Orthorhombic CuInF4 from first principles

The starting structure is that of FeF2 (P4_2/mnm), with Fe replaced by equal parts of Cu and In in one ordered arrangement.

How was it computed?
Structure relaxed by PBEsol in the program GPAW. Relaxed separately: the machine-learned potential SevenNet-l3i5.

Computing times, on virtual CPUs of a shared server
Method | k-points | One run
PBEsol (GPAW) | 8×8×11 | 2.6 min on 6 CPUs
MS2 (GPAW) | 8×8×11 | 4.8 min on 8 CPUs
SevenNet-l3i5 | n/a | under 1 s on 1 CPU
One run is the wall time to compute the 6-atom cell from scratch, at fixed geometry with those k-points, plus any analysis of its bands, orbitals and charges, which differs between methods.

A machine-learned potential finds that this structure, once disturbed, distorts and gains at least 8 meV per atom. The density of states is a broadened average over interpolated bands, and can be 20% or more from the value at the Fermi level itself. The orbitals' densities at the program's own Fermi level add up to more than the PBEsol density of states. Two such values in three are over 10% too low, and some by half. PBEsol often misses the gap of magnetic compounds like this one. The spins were started parallel, and another order may lie lower.

Where are the atoms?
{"space_group": "Cmmm (No. 65)", "abc_angstrom": [6.805, 7.239, 3.34], "angles": [90, 90, 90], "sites": [["F", "4i", 0, 0.3119, 0], ["F", "4h", 0.193, 0, 0.5], ["Cu", "2a", 0, 0, 0], ["In", "2c", 0, 0.5, 0.5]]}

What does the calculation predict?
Property | Method and value
Formation energy (eV/atom) | PBEsol gives −1.894, SevenNet-l3i5 gives −1.994
Spin moment per atom (μB) | PBEsol gives 0.03
Volume per atom (Å³) | PBEsol gives 13.71, SevenNet-l3i5 gives 14.65
Density of states at E_F (states/eV per atom) | PBEsol gives 0.25

It has no band gap in PBEsol, and the states at the Fermi level are mainly Cu d.

What is known of its stability?
At 0 K, SevenNet-l3i5 finds it unstable against strain.